Tetragonal K3MnCu2F9 from first principles

The starting structure is that of K3MgCu2F9 (P4/mmm), with Mg replaced by Mn.

Method
VASP relaxed the atoms and the lattice in PBE+U, with PBE PAW potentials (F, K_sv, Mn_pv, Cu), a 520 eV cutoff, Gaussian smearing of 0.05 eV, U = 3.9 eV on Mn d and 6×6×2 k-points along the computed cell's own vectors. r2SCAN was run once at that geometry, with no U, from the same starting spins. The spins are collinear and spin–orbit coupling is left out, so no moment has an orbital part. An atom's moment is the part within a sphere round it, so the atoms' moments needn't add up to the cell's. In a test, such moments on V to Ni lay typically 0.2 to 0.4 μB from measured ordered moments. In a test, a search of spin orders like the one below ended with antiparallel spins for three in four known antiferromagnets, and with parallel ones for seven in eight ferromagnets.

Computing times, on virtual CPUs of a shared Intel Xeon server
Method | k-points | Work | Runs | Total CPU time
PBE+U (VASP) | 6×6×2 | 1 cell of 15 atoms, relaxed | 8 | 2.5 h
r2SCAN (VASP) | 6×6×2 | 1 cell of 15 atoms, fixed geometry | 1 | 60 min
A total includes any relaxation, mostly from another method's geometry, and further runs for band edges, spin states, other properties or references, whose cells and meshes can differ.

In a metal, r2SCAN tends to overstate moments. The PBE+U formation energy is against the pure elements, each relaxed by the same method but with no U on Mn. It includes the fitted corrections of Wang et al. (2021) that the Materials Project uses: −0.462 eV for each F and −1.668 eV for each Mn. In a test on known compounds, such values lay typically 0.05 eV per atom from measured enthalpies, and over 0.18 in one case of ten. It doesn't show whether the crystal is stable against other compounds.

Structure
The crystal is tetragonal, P4/mmm (No. 123), with a = 4.158 Å, c = 12.330 Å. These and the sites are of the conventional cell, and the computed one has 15 atoms.

Element | Site | Position | Spin moment in PBE+U (μB) | Spin moment in r2SCAN (μB)
F | 2f | 0, 1/2, 0 | 0.03 | 0.05
F | 4i | 0, 1/2, 0.3339 | −0.07 | −0.06
F | 2h | 1/2, 1/2, 0.1692 | −0.03 | −0.01
F | 1d | 1/2, 1/2, 1/2 | −0.08 | −0.08
K | 2g | 0, 0, 0.1798 | 0.00 | 0.00
K | 1b | 0, 0, 1/2 | 0.00 | 0.00
Mn | 1c | 1/2, 1/2, 0 | 4.55 | 4.44
Cu | 2h | 1/2, 1/2, 0.3360 | −0.67 | −0.68

Results
Property | Method and value
Net spin moment of the 15-atom cell | PBE+U gives 3.00 μB, r2SCAN gives 3.00 μB
Formation energy | PBE+U gives −2.598 eV/atom
Volume | PBE+U gives 14.22 Å³ per atom

In PBE+U the state given has antiparallel spins that don't cancel, and no gap or one of under 0.1 eV. Its spins started with sizes of 5 μB on Mn and 1 μB on Cu. The crystal was first relaxed from a start with parallel spins, and two other patterns of signs were then tried at that geometry. The lower lay 31 meV per atom of Cu or Mn below the first state, so it was relaxed in its turn and is the one given. The first had parallel spins, with a net moment of 6.50 μB for this cell. An order that wasn't tried may lie lower. The relaxation kept the symmetry of the atoms and their starting spins. Any distortions of under 0.02 Å were then averaged out.